Relaxed structures: BaTiAs2O8

In BaTiAs2O8, a fraction x of the As atoms was replaced by P. Every composition used one cell of 12 atoms with 2 of these sites, and the atoms and the lattice relaxed.

BaTiAs2O8 (P-3), relaxed in LDA (Quantum ESPRESSO):
{"group": "P-3", "cell": {"a": 5.057, "c": 7.439}, "sites": [["As", "2d", "1/3", "2/3", 0.2716], ["Ba", "1a", 0, 0, 0], ["O", "2d", "1/3", "2/3", 0.0459], ["O", "6g", 0.0411, 0.3207, 0.343], ["Ti", "1b", 0, 0, 0.5]]}

BaTiAsPO8 (P3), relaxed in PBEsol (VASP) (doubtful: two programs disagree under PBEsol):
{"group": "P3", "cell": {"a": 5.041, "c": 7.536}, "sites": [["As", "1c", "2/3", "1/3", 0.7251], ["Ba", "1a", 0, 0, 0.0061], ["O", "1b", "1/3", "2/3", 0.0707], ["O", "1c", "2/3", "1/3", 0.9482], ["O", "3d", 0.0909, 0.344, 0.3407], ["O", "3d", 0.3207, 0.2783, 0.6534], ["P", "1b", "1/3", "2/3", 0.2722], ["Ti", "1a", 0, 0, 0.4954]]}

BaTiAsPO8 (P3), relaxed in LDA (Quantum ESPRESSO):
{"group": "P3", "cell": {"a": 4.978, "c": 7.431}, "sites": [["As", "1c", "2/3", "1/3", 0.7267], ["Ba", "1a", 0, 0, 0.0055], ["O", "1b", "1/3", "2/3", 0.0675], ["O", "1c", "2/3", "1/3", 0.9527], ["O", "3d", 0.0843, 0.3438, 0.3399], ["O", "3d", 0.3194, 0.285, 0.654], ["P", "1b", "1/3", "2/3", 0.2707], ["Ti", "1a", 0, 0, 0.4952]]}

BaTiP2O8 (P-3), relaxed in PBEsol (VASP):
{"group": "P-3", "cell": {"a": 5.0, "c": 7.439}, "sites": [["Ba", "1a", 0, 0, 0], ["O", "2d", "1/3", "2/3", 0.0685], ["O", "6g", 0.0904, 0.3428, 0.3429], ["P", "2d", "1/3", "2/3", 0.2727], ["Ti", "1b", 0, 0, 0.5]]}

BaTiP2O8 (P-3), relaxed in LDA (Quantum ESPRESSO):
{"group": "P-3", "cell": {"a": 4.934, "c": 7.345}, "sites": [["Ba", "1a", 0, 0, 0], ["O", "2d", "1/3", "2/3", 0.066], ["O", "6g", 0.0825, 0.3427, 0.3424], ["P", "2d", "1/3", "2/3", 0.2716], ["Ti", "1b", 0, 0, 0.5]]}
